Relaxed structures: NbW2MoSi8

Biaxial strain was applied to NbW2MoSi8 in the (100) plane. Positive strain is tensile. Indices refer to the conventional cell of the ordered crystal (Cmmm). The atoms and the rest of the lattice relaxed, so that the only stress is the imposed one.

NbW2MoSi8 (Cmmm), relaxed in r2SCAN (VASP):
{"group": "Cmmm", "cell": {"a": 4.561, "b": 7.896, "c": 9.118}, "sites": [["Mo", "2d", 0, 0, 0.5], ["Nb", "2a", 0, 0, 0], ["Si", "4i", 0, 0.3338, 0], ["Si", "4j", 0, 0.3344, 0.5], ["Si", "8n", 0, 0.1658, 0.2514], ["W", "4l", 0, 0.5, 0.2529]]}

NbW2MoSi8 (Cmmm), -3% biaxial strain in the (100) plane, relaxed in r2SCAN (VASP):
{"group": "Cmmm", "cell": {"a": 4.607, "b": 7.66, "c": 8.845}, "sites": [["Mo", "2d", 0, 0, 0.5], ["Nb", "2a", 0, 0, 0], ["Si", "4i", 0, 0.3336, 0], ["Si", "4j", 0, 0.3334, 0.5], ["Si", "8n", 0, 0.1667, 0.2514], ["W", "4l", 0, 0.5, 0.2522]]}

NbW2MoSi8 (Cmmm), -3% biaxial strain in the (100) plane, relaxed in PBEsol (VASP):
{"group": "Cmmm", "cell": {"a": 4.592, "b": 7.666, "c": 8.815}, "sites": [["Mo", "2d", 0, 0, 0.5], ["Nb", "2a", 0, 0, 0], ["Si", "4i", 0, 0.3335, 0], ["Si", "4j", 0, 0.3331, 0.5], ["Si", "8n", 0, 0.1667, 0.2513], ["W", "4l", 0, 0.5, 0.2522]]}

NbW2MoSi8 (Cmmm), -1.5% biaxial strain in the (100) plane, relaxed in r2SCAN (VASP):
{"group": "Cmmm", "cell": {"a": 4.584, "b": 7.778, "c": 8.982}, "sites": [["Mo", "2d", 0, 0, 0.5], ["Nb", "2a", 0, 0, 0], ["Si", "4i", 0, 0.3337, 0], ["Si", "4j", 0, 0.3339, 0.5], ["Si", "8n", 0, 0.1663, 0.2514], ["W", "4l", 0, 0.5, 0.2525]]}

NbW2MoSi8 (Cmmm), -1.5% biaxial strain in the (100) plane, relaxed in PBEsol (VASP):
{"group": "Cmmm", "cell": {"a": 4.569, "b": 7.785, "c": 8.951}, "sites": [["Mo", "2d", 0, 0, 0.5], ["Nb", "2a", 0, 0, 0], ["Si", "4i", 0, 0.3335, 0], ["Si", "4j", 0, 0.3336, 0.5], ["Si", "8n", 0, 0.1663, 0.2513], ["W", "4l", 0, 0.5, 0.2525]]}

NbW2MoSi8 (Cmmm), +1.5% biaxial strain in the (100) plane, relaxed in r2SCAN (VASP):
{"group": "Cmmm", "cell": {"a": 4.539, "b": 8.015, "c": 9.255}, "sites": [["Mo", "2d", 0, 0, 0.5], ["Nb", "2a", 0, 0, 0], ["Si", "4i", 0, 0.334, 0], ["Si", "4j", 0, 0.3351, 0.5], ["Si", "8n", 0, 0.1652, 0.2515], ["W", "4l", 0, 0.5, 0.2533]]}

NbW2MoSi8 (Cmmm), +1.5% biaxial strain in the (100) plane, relaxed in PBEsol (VASP):
{"group": "Cmmm", "cell": {"a": 4.523, "b": 8.022, "c": 9.224}, "sites": [["Mo", "2d", 0, 0, 0.5], ["Nb", "2a", 0, 0, 0], ["Si", "4i", 0, 0.3338, 0], ["Si", "4j", 0, 0.3348, 0.5], ["Si", "8n", 0, 0.1653, 0.2513], ["W", "4l", 0, 0.5, 0.2533]]}

NbW2MoSi8 (Cmmm), +3% biaxial strain in the (100) plane, relaxed in r2SCAN (VASP):
{"group": "Cmmm", "cell": {"a": 4.519, "b": 8.133, "c": 9.392}, "sites": [["Mo", "2d", 0, 0, 0.5], ["Nb", "2a", 0, 0, 0], ["Si", "4i", 0, 0.3342, 0], ["Si", "4j", 0, 0.3358, 0.5], ["Si", "8n", 0, 0.1645, 0.2515], ["W", "4l", 0, 0.5, 0.2538]]}

NbW2MoSi8 (Cmmm), +3% biaxial strain in the (100) plane, relaxed in PBEsol (VASP):
{"group": "Cmmm", "cell": {"a": 4.502, "b": 8.14, "c": 9.36}, "sites": [["Mo", "2d", 0, 0, 0.5], ["Nb", "2a", 0, 0, 0], ["Si", "4i", 0, 0.334, 0], ["Si", "4j", 0, 0.3355, 0.5], ["Si", "8n", 0, 0.1646, 0.2513], ["W", "4l", 0, 0.5, 0.2538]]}

NbW2MoSi8 (Cmmm), +3% biaxial strain in the (100) plane, other dimensions held, relaxed in r2SCAN (VASP):
{"group": "Cmmm", "cell": {"a": 4.561, "b": 8.133, "c": 9.392}, "sites": [["Mo", "2d", 0, 0, 0.5], ["Nb", "2a", 0, 0, 0], ["Si", "4i", 0, 0.3345, 0], ["Si", "4j", 0, 0.336, 0.5], ["Si", "8n", 0, 0.1643, 0.2516], ["W", "4l", 0, 0.5, 0.2538]]}

NbW2MoSi8 (Cmmm), +3% biaxial strain in the (100) plane, other dimensions held, relaxed in PBEsol (VASP):
{"group": "Cmmm", "cell": {"a": 4.545, "b": 8.14, "c": 9.36}, "sites": [["Mo", "2d", 0, 0, 0.5], ["Nb", "2a", 0, 0, 0], ["Si", "4i", 0, 0.3343, 0], ["Si", "4j", 0, 0.3357, 0.5], ["Si", "8n", 0, 0.1645, 0.2515], ["W", "4l", 0, 0.5, 0.2537]]}
